Relaxed structures: HfSiO4

A uniaxial stress strained HfSiO4 along [001]. Positive strain is tensile. The atoms and the rest of the lattice relaxed, so that the only stress is the imposed one.

HfSiO4 (I41/amd), relaxed in AM05 (VASP):
{"group": "I4_1/amd", "origin": 2, "cell": {"a": 6.568, "c": 5.957}, "sites": [["Hf", "4b", 0, 0.25, 0.375], ["O", "16h", 0, 0.0649, 0.6924], ["Si", "4a", 0, 0.25, 0.875]]}

HfSiO4 (I41/amd), relaxed in GAM (VASP):
{"group": "I4_1/amd", "origin": 2, "cell": {"a": 6.608, "c": 6.002}, "sites": [["Hf", "4b", 0, 0.25, 0.375], ["O", "16h", 0, 0.0662, 0.695], ["Si", "4a", 0, 0.25, 0.875]]}

HfSiO4 (I41/amd), -1% uniaxial strain along [001], relaxed in HSE06 (VASP):
{"group": "I4_1/amd", "origin": 2, "cell": {"a": 6.58, "c": 5.887}, "sites": [["Hf", "4b", 0, 0.25, 0.375], ["O", "16h", 0, 0.0655, 0.6934], ["Si", "4a", 0, 0.25, 0.875]]}

HfSiO4 (I41/amd), -1% uniaxial strain along [001], relaxed in PBEsol (GPAW):
{"group": "I4_1/amd", "origin": 2, "cell": {"a": 6.62, "c": 5.922}, "sites": [["Hf", "4b", 0, 0.25, 0.375], ["O", "16h", 0, 0.0651, 0.6917], ["Si", "4a", 0, 0.25, 0.875]]}

HfSiO4 (I41/amd), -1% uniaxial strain along [001], relaxed in r2SCAN (VASP):
{"group": "I4_1/amd", "origin": 2, "cell": {"a": 6.575, "c": 5.906}, "sites": [["Hf", "4b", 0, 0.25, 0.375], ["O", "16h", 0, 0.0649, 0.6939], ["Si", "4a", 0, 0.25, 0.875]]}

HfSiO4 (I41/amd), -1% uniaxial strain along [001], relaxed in AM05 (VASP):
{"group": "I4_1/amd", "origin": 2, "cell": {"a": 6.588, "c": 5.898}, "sites": [["Hf", "4b", 0, 0.25, 0.375], ["O", "16h", 0, 0.0649, 0.6921], ["Si", "4a", 0, 0.25, 0.875]]}

HfSiO4 (I41/amd), -1% uniaxial strain along [001], relaxed in GAM (VASP):
{"group": "I4_1/amd", "origin": 2, "cell": {"a": 6.63, "c": 5.943}, "sites": [["Hf", "4b", 0, 0.25, 0.375], ["O", "16h", 0, 0.0665, 0.6945], ["Si", "4a", 0, 0.25, 0.875]]}

HfSiO4 (I41/amd), -0.5% uniaxial strain along [001], relaxed in HSE06 (VASP) (doubtful: two programs disagree under PBEsol):
{"group": "I4_1/amd", "origin": 2, "cell": {"a": 6.57, "c": 5.917}, "sites": [["Hf", "4b", 0, 0.25, 0.375], ["O", "16h", 0, 0.0654, 0.6935], ["Si", "4a", 0, 0.25, 0.875]]}

HfSiO4 (I41/amd), -0.5% uniaxial strain along [001], relaxed in PBEsol (GPAW) (doubtful: two programs disagree under PBEsol):
{"group": "I4_1/amd", "origin": 2, "cell": {"a": 6.61, "c": 5.951}, "sites": [["Hf", "4b", 0, 0.25, 0.375], ["O", "16h", 0, 0.0651, 0.6918], ["Si", "4a", 0, 0.25, 0.875]]}

HfSiO4 (I41/amd), -0.5% uniaxial strain along [001], relaxed in r2SCAN (VASP) (doubtful: two programs disagree under PBEsol):
{"group": "I4_1/amd", "origin": 2, "cell": {"a": 6.566, "c": 5.936}, "sites": [["Hf", "4b", 0, 0.25, 0.375], ["O", "16h", 0, 0.0649, 0.6941], ["Si", "4a", 0, 0.25, 0.875]]}

HfSiO4 (I41/amd), -0.5% uniaxial strain along [001], relaxed in AM05 (VASP):
{"group": "I4_1/amd", "origin": 2, "cell": {"a": 6.578, "c": 5.927}, "sites": [["Hf", "4b", 0, 0.25, 0.375], ["O", "16h", 0, 0.0649, 0.6922], ["Si", "4a", 0, 0.25, 0.875]]}

HfSiO4 (I41/amd), -0.5% uniaxial strain along [001], relaxed in GAM (VASP):
{"group": "I4_1/amd", "origin": 2, "cell": {"a": 6.619, "c": 5.973}, "sites": [["Hf", "4b", 0, 0.25, 0.375], ["O", "16h", 0, 0.0664, 0.6947], ["Si", "4a", 0, 0.25, 0.875]]}

HfSiO4 (I41/amd), +0.5% uniaxial strain along [001], relaxed in HSE06 (VASP) (doubtful: two programs disagree under PBEsol):
{"group": "I4_1/amd", "origin": 2, "cell": {"a": 6.55, "c": 5.976}, "sites": [["Hf", "4b", 0, 0.25, 0.375], ["O", "16h", 0, 0.0653, 0.6939], ["Si", "4a", 0, 0.25, 0.875]]}

HfSiO4 (I41/amd), +0.5% uniaxial strain along [001], relaxed in PBEsol (GPAW) (doubtful: two programs disagree under PBEsol):
{"group": "I4_1/amd", "origin": 2, "cell": {"a": 6.59, "c": 6.011}, "sites": [["Hf", "4b", 0, 0.25, 0.375], ["O", "16h", 0, 0.0651, 0.6921], ["Si", "4a", 0, 0.25, 0.875]]}

HfSiO4 (I41/amd), +0.5% uniaxial strain along [001], relaxed in r2SCAN (VASP) (doubtful: two programs disagree under PBEsol):
{"group": "I4_1/amd", "origin": 2, "cell": {"a": 6.546, "c": 5.995}, "sites": [["Hf", "4b", 0, 0.25, 0.375], ["O", "16h", 0, 0.0647, 0.6945], ["Si", "4a", 0, 0.25, 0.875]]}

HfSiO4 (I41/amd), +0.5% uniaxial strain along [001], relaxed in AM05 (VASP):
{"group": "I4_1/amd", "origin": 2, "cell": {"a": 6.559, "c": 5.987}, "sites": [["Hf", "4b", 0, 0.25, 0.375], ["O", "16h", 0, 0.0648, 0.6926], ["Si", "4a", 0, 0.25, 0.875]]}

HfSiO4 (I41/amd), +0.5% uniaxial strain along [001], relaxed in GAM (VASP):
{"group": "I4_1/amd", "origin": 2, "cell": {"a": 6.597, "c": 6.033}, "sites": [["Hf", "4b", 0, 0.25, 0.375], ["O", "16h", 0, 0.0661, 0.6954], ["Si", "4a", 0, 0.25, 0.875]]}

HfSiO4 (I41/amd), +1% uniaxial strain along [001], relaxed in HSE06 (VASP) (doubtful: two programs disagree under PBEsol):
{"group": "I4_1/amd", "origin": 2, "cell": {"a": 6.54, "c": 6.006}, "sites": [["Hf", "4b", 0, 0.25, 0.375], ["O", "16h", 0, 0.0652, 0.6942], ["Si", "4a", 0, 0.25, 0.875]]}

HfSiO4 (I41/amd), +1% uniaxial strain along [001], relaxed in PBEsol (GPAW) (doubtful: two programs disagree under PBEsol):
{"group": "I4_1/amd", "origin": 2, "cell": {"a": 6.581, "c": 6.041}, "sites": [["Hf", "4b", 0, 0.25, 0.375], ["O", "16h", 0, 0.0651, 0.6922], ["Si", "4a", 0, 0.25, 0.875]]}

HfSiO4 (I41/amd), +1% uniaxial strain along [001], relaxed in r2SCAN (VASP) (doubtful: two programs disagree under PBEsol):
{"group": "I4_1/amd", "origin": 2, "cell": {"a": 6.536, "c": 6.025}, "sites": [["Hf", "4b", 0, 0.25, 0.375], ["O", "16h", 0, 0.0646, 0.6948], ["Si", "4a", 0, 0.25, 0.875]]}

HfSiO4 (I41/amd), +1% uniaxial strain along [001], relaxed in AM05 (VASP):
{"group": "I4_1/amd", "origin": 2, "cell": {"a": 6.549, "c": 6.017}, "sites": [["Hf", "4b", 0, 0.25, 0.375], ["O", "16h", 0, 0.0648, 0.6928], ["Si", "4a", 0, 0.25, 0.875]]}

HfSiO4 (I41/amd), +1% uniaxial strain along [001], relaxed in GAM (VASP):
{"group": "I4_1/amd", "origin": 2, "cell": {"a": 6.587, "c": 6.063}, "sites": [["Hf", "4b", 0, 0.25, 0.375], ["O", "16h", 0, 0.0659, 0.6957], ["Si", "4a", 0, 0.25, 0.875]]}

HfSiO4 (I41/amd), +1% uniaxial strain along [001], other dimensions held, relaxed in HSE06 (VASP):
{"group": "I4_1/amd", "origin": 2, "cell": {"a": 6.56, "c": 6.006}, "sites": [["Hf", "4b", 0, 0.25, 0.375], ["O", "16h", 0, 0.0655, 0.6941], ["Si", "4a", 0, 0.25, 0.875]]}

HfSiO4 (I41/amd), +1% uniaxial strain along [001], other dimensions held, relaxed in PBEsol (GPAW):
{"group": "I4_1/amd", "origin": 2, "cell": {"a": 6.6, "c": 6.041}, "sites": [["Hf", "4b", 0, 0.25, 0.375], ["O", "16h", 0, 0.0653, 0.6921], ["Si", "4a", 0, 0.25, 0.875]]}

HfSiO4 (I41/amd), +1% uniaxial strain along [001], other dimensions held, relaxed in r2SCAN (VASP):
{"group": "I4_1/amd", "origin": 2, "cell": {"a": 6.556, "c": 6.025}, "sites": [["Hf", "4b", 0, 0.25, 0.375], ["O", "16h", 0, 0.0649, 0.6946], ["Si", "4a", 0, 0.25, 0.875]]}

HfSiO4 (I41/amd), +1% uniaxial strain along [001], other dimensions held, relaxed in AM05 (VASP):
{"group": "I4_1/amd", "origin": 2, "cell": {"a": 6.568, "c": 6.017}, "sites": [["Hf", "4b", 0, 0.25, 0.375], ["O", "16h", 0, 0.065, 0.6927], ["Si", "4a", 0, 0.25, 0.875]]}

HfSiO4 (I41/amd), +1% uniaxial strain along [001], other dimensions held, relaxed in GAM (VASP):
{"group": "I4_1/amd", "origin": 2, "cell": {"a": 6.608, "c": 6.063}, "sites": [["Hf", "4b", 0, 0.25, 0.375], ["O", "16h", 0, 0.0662, 0.6955], ["Si", "4a", 0, 0.25, 0.875]]}
